Relaxed structures: InPO4

A uniaxial stress strained InPO4 along [010]. Positive strain is tensile. Indices refer to the conventional cell of the ordered crystal (Pnma). The atoms and the rest of the lattice relaxed, so that the only stress is the imposed one.

InPO4 (Pnma), relaxed in r2SCAN (VASP):
{"group": "Pnma", "cell": {"a": 8.926, "b": 6.927, "c": 4.827}, "sites": [["In", "4a", 0, 0, 0], ["O", "4c", 0.1221, 0.25, 0.7875], ["O", "4c", 0.1476, 0.75, 0.9615], ["O", "8d", 0.1257, 0.0645, 0.3462], ["P", "4c", 0.1774, 0.25, 0.4824]]}

InPO4 (Pnma), relaxed in PBEsol (VASP):
{"group": "Pnma", "cell": {"a": 8.938, "b": 6.926, "c": 4.835}, "sites": [["In", "4a", 0, 0, 0], ["O", "4c", 0.1217, 0.25, 0.7894], ["O", "4c", 0.147, 0.75, 0.96], ["O", "8d", 0.1255, 0.0623, 0.3466], ["P", "4c", 0.1769, 0.25, 0.482]]}

InPO4 (Pnma), relaxed in LDA (CP2K):
{"group": "Pnma", "cell": {"a": 8.879, "b": 6.871, "c": 4.771}, "sites": [["In", "4a", 0, 0, 0], ["O", "4c", 0.1239, 0.25, 0.7964], ["O", "4c", 0.1464, 0.75, 0.9584], ["O", "8d", 0.1254, 0.0609, 0.3521], ["P", "4c", 0.1773, 0.25, 0.4848]]}

InPO4 (Pnma), -2.4% uniaxial strain along [010], relaxed in r2SCAN (VASP):
{"group": "Pnma", "cell": {"a": 8.989, "b": 6.761, "c": 4.853}, "sites": [["In", "4a", 0, 0, 0], ["O", "4c", 0.123, 0.25, 0.7874], ["O", "4c", 0.1494, 0.75, 0.9592], ["O", "8d", 0.1248, 0.0607, 0.3473], ["P", "4c", 0.1769, 0.25, 0.4827]]}

InPO4 (Pnma), -2.4% uniaxial strain along [010], relaxed in PBEsol (VASP):
{"group": "Pnma", "cell": {"a": 9.001, "b": 6.76, "c": 4.861}, "sites": [["In", "4a", 0, 0, 0], ["O", "4c", 0.1228, 0.25, 0.7894], ["O", "4c", 0.1488, 0.75, 0.9577], ["O", "8d", 0.1246, 0.0585, 0.3477], ["P", "4c", 0.1764, 0.25, 0.4824]]}

InPO4 (Pnma), -2.4% uniaxial strain along [010], relaxed in LDA (CP2K):
{"group": "Pnma", "cell": {"a": 8.944, "b": 6.706, "c": 4.798}, "sites": [["In", "4a", 0, 0, 0], ["O", "4c", 0.1248, 0.25, 0.7958], ["O", "4c", 0.1483, 0.75, 0.9557], ["O", "8d", 0.1245, 0.0571, 0.3528], ["P", "4c", 0.1767, 0.25, 0.4849]]}

InPO4 (Pnma), -1.2% uniaxial strain along [010], relaxed in r2SCAN (VASP):
{"group": "Pnma", "cell": {"a": 8.957, "b": 6.844, "c": 4.84}, "sites": [["In", "4a", 0, 0, 0], ["O", "4c", 0.1225, 0.25, 0.7875], ["O", "4c", 0.1485, 0.75, 0.9605], ["O", "8d", 0.1253, 0.0626, 0.3468], ["P", "4c", 0.1772, 0.25, 0.4826]]}

InPO4 (Pnma), -1.2% uniaxial strain along [010], relaxed in PBEsol (VASP):
{"group": "Pnma", "cell": {"a": 8.969, "b": 6.843, "c": 4.848}, "sites": [["In", "4a", 0, 0, 0], ["O", "4c", 0.1222, 0.25, 0.7894], ["O", "4c", 0.1479, 0.75, 0.959], ["O", "8d", 0.125, 0.0604, 0.3472], ["P", "4c", 0.1767, 0.25, 0.4823]]}

InPO4 (Pnma), -1.2% uniaxial strain along [010], relaxed in LDA (CP2K):
{"group": "Pnma", "cell": {"a": 8.911, "b": 6.789, "c": 4.784}, "sites": [["In", "4a", 0, 0, 0], ["O", "4c", 0.1243, 0.25, 0.7961], ["O", "4c", 0.1474, 0.75, 0.9571], ["O", "8d", 0.1249, 0.059, 0.3524], ["P", "4c", 0.177, 0.25, 0.4849]]}

InPO4 (Pnma), +1.2% uniaxial strain along [010], relaxed in r2SCAN (VASP):
{"group": "Pnma", "cell": {"a": 8.896, "b": 7.01, "c": 4.814}, "sites": [["In", "4a", 0, 0, 0], ["O", "4c", 0.1216, 0.25, 0.7874], ["O", "4c", 0.1468, 0.75, 0.9623], ["O", "8d", 0.1261, 0.0663, 0.3455], ["P", "4c", 0.1777, 0.25, 0.4821]]}

InPO4 (Pnma), +1.2% uniaxial strain along [010], relaxed in PBEsol (VASP):
{"group": "Pnma", "cell": {"a": 8.908, "b": 7.009, "c": 4.822}, "sites": [["In", "4a", 0, 0, 0], ["O", "4c", 0.1212, 0.25, 0.7892], ["O", "4c", 0.1462, 0.75, 0.9608], ["O", "8d", 0.1259, 0.0641, 0.346], ["P", "4c", 0.1772, 0.25, 0.4817]]}

InPO4 (Pnma), +1.2% uniaxial strain along [010], relaxed in LDA (CP2K):
{"group": "Pnma", "cell": {"a": 8.848, "b": 6.954, "c": 4.756}, "sites": [["In", "4a", 0, 0, 0], ["O", "4c", 0.1237, 0.25, 0.7967], ["O", "4c", 0.1455, 0.75, 0.9594], ["O", "8d", 0.1258, 0.0628, 0.3517], ["P", "4c", 0.1776, 0.25, 0.4847]]}

InPO4 (Pnma), +2.4% uniaxial strain along [010], relaxed in r2SCAN (VASP):
{"group": "Pnma", "cell": {"a": 8.866, "b": 7.094, "c": 4.802}, "sites": [["In", "4a", 0, 0, 0], ["O", "4c", 0.1213, 0.25, 0.7872], ["O", "4c", 0.146, 0.75, 0.9629], ["O", "8d", 0.1265, 0.068, 0.3448], ["P", "4c", 0.1779, 0.25, 0.4817]]}

InPO4 (Pnma), +2.4% uniaxial strain along [010], relaxed in PBEsol (VASP):
{"group": "Pnma", "cell": {"a": 8.878, "b": 7.092, "c": 4.81}, "sites": [["In", "4a", 0, 0, 0], ["O", "4c", 0.1208, 0.25, 0.7889], ["O", "4c", 0.1454, 0.75, 0.9614], ["O", "8d", 0.1262, 0.0659, 0.3452], ["P", "4c", 0.1774, 0.25, 0.4812]]}

InPO4 (Pnma), +2.4% uniaxial strain along [010], relaxed in LDA (CP2K):
{"group": "Pnma", "cell": {"a": 8.816, "b": 7.036, "c": 4.743}, "sites": [["In", "4a", 0, 0, 0], ["O", "4c", 0.1233, 0.25, 0.7967], ["O", "4c", 0.1446, 0.75, 0.96], ["O", "8d", 0.1262, 0.0645, 0.3512], ["P", "4c", 0.1779, 0.25, 0.4844]]}

InPO4 (Pnma), +2.4% uniaxial strain along [010], other dimensions held, relaxed in r2SCAN (VASP):
{"group": "Pnma", "cell": {"a": 8.925, "b": 7.094, "c": 4.827}, "sites": [["In", "4a", 0, 0, 0], ["O", "4c", 0.1198, 0.25, 0.784], ["O", "4c", 0.1473, 0.75, 0.9641], ["O", "8d", 0.1263, 0.0684, 0.3426], ["P", "4c", 0.1775, 0.25, 0.4804]]}

InPO4 (Pnma), +2.4% uniaxial strain along [010], other dimensions held, relaxed in PBEsol (VASP):
{"group": "Pnma", "cell": {"a": 8.938, "b": 7.092, "c": 4.835}, "sites": [["In", "4a", 0, 0, 0], ["O", "4c", 0.1192, 0.25, 0.7857], ["O", "4c", 0.1467, 0.75, 0.9629], ["O", "8d", 0.1261, 0.0663, 0.3429], ["P", "4c", 0.177, 0.25, 0.4799]]}

InPO4 (Pnma), +2.4% uniaxial strain along [010], other dimensions held, relaxed in LDA (CP2K):
{"group": "Pnma", "cell": {"a": 8.88, "b": 7.036, "c": 4.77}, "sites": [["In", "4a", 0, 0, 0], ["O", "4c", 0.1214, 0.25, 0.7929], ["O", "4c", 0.1459, 0.75, 0.9622], ["O", "8d", 0.1262, 0.065, 0.3485], ["P", "4c", 0.1774, 0.25, 0.4831]]}
